Relaxed structures: Te17I

A second I atom was put on Te sites at different distances from the first, in I-doped Te. All runs used one cell of 18 atoms, in which the atoms and the lattice relaxed.

Te17I (C2), relaxed in rev-vdW-DF2 (VASP):
{"group": "C2", "cell": {"a": 7.581, "b": 13.41, "c": 12.044, "beta": 90.38}, "sites": [["I", "2b", 0, 0.9197, 0.5], ["Te", "2a", 0, 0.2338, 0], ["Te", "2a", 0, 0.5653, 0], ["Te", "2a", 0, 0.902, 0], ["Te", "2b", 0, 0.2418, 0.5], ["Te", "2b", 0, 0.5747, 0.5], ["Te", "4c", 0.132, 0.7109, 0.1664], ["Te", "4c", 0.1346, 0.3777, 0.6712], ["Te", "4c", 0.1359, 0.0467, 0.1667], ["Te", "4c", 0.1402, 0.3754, 0.1649], ["Te", "4c", 0.1458, 0.7097, 0.6657], ["Te", "4c", 0.1567, 0.0608, 0.6868]]}

Te8I (P1), close pair, relaxed in rev-vdW-DF2 (VASP):
18
Lattice="6.7899 3.6036 -0.0042 7.0507 -4.0728 -0.0044 -0.0053 0.006 -11.9041" pbc="T T T"
Te 4.282 -1.329 -11.902
I 1.322 -0.166 -10.255
Te 10.504 -0.274 -9.947
Te 5.915 -0.152 -9.898
Te 3.957 0.977 -7.964
Te 8.615 0.816 -7.921
I 6.239 -3.008 -7.608
Te 3.751 -1.026 -5.96
Te 8.66 -1.26 -5.917
Te 6.106 2.341 -5.778
Te 5.81 -0.156 -4.026
Te 1.225 -0.019 -3.979
Te 10.504 -0.249 -3.944
Te 6.419 -3.018 -1.977
Te 8.642 0.827 -2.02
Te 4.012 0.884 -1.932
Te 6.031 2.385 -0.181
Te 8.686 -1.275 -0.046

Te8I (P1), middle pair, relaxed in rev-vdW-DF2 (VASP):
18
Lattice="7.5771 4.2101 0.0786 7.4939 -4.0591 0.0596 -0.2366 -0.0644 -9.4096" pbc="T T T"
I 1.311 -0.111 -7.929
Te 6.688 -0.058 -7.885
Te 11.427 0.192 -7.746
Te 9.171 1.294 -6.173
Te 6.322 -2.655 -6.116
I 4.196 1.445 -6.129
Te 4.11 -1.439 -4.615
Te 8.961 -1.27 -4.566
Te 6.817 2.916 -4.5
Te 1.511 -0.021 -3.115
Te 6.774 0.045 -3.11
Te 11.575 0.16 -3.008
Te 6.481 -2.69 -1.477
Te 4.237 1.423 -1.532
Te 9.268 1.394 -1.499
Te 6.514 2.693 -0.068
Te 4.289 -1.381 -0.022
Te 9.142 -1.215 0.025

Te8I (C2), far pair, relaxed in rev-vdW-DF2 (VASP):
{"group": "C2", "cell": {"a": 7.782, "b": 13.23, "c": 11.912, "beta": 92.16}, "sites": [["I", "2a", 0, 0.2038, 0], ["I", "2a", 0, 0.8799, 0], ["Te", "2a", 0, 0.5458, 0], ["Te", "2b", 0, 0.209, 0.5], ["Te", "2b", 0, 0.5484, 0.5], ["Te", "2b", 0, 0.886, 0.5], ["Te", "4c", 0.1386, 0.406, 0.1688], ["Te", "4c", 0.1418, 0.7205, 0.1987], ["Te", "4c", 0.1752, 0.056, 0.1919], ["Te", "4c", 0.178, 0.3983, 0.6527], ["Te", "4c", 0.183, 0.7235, 0.6692], ["Te", "4c", 0.192, 0.0592, 0.6711]]}
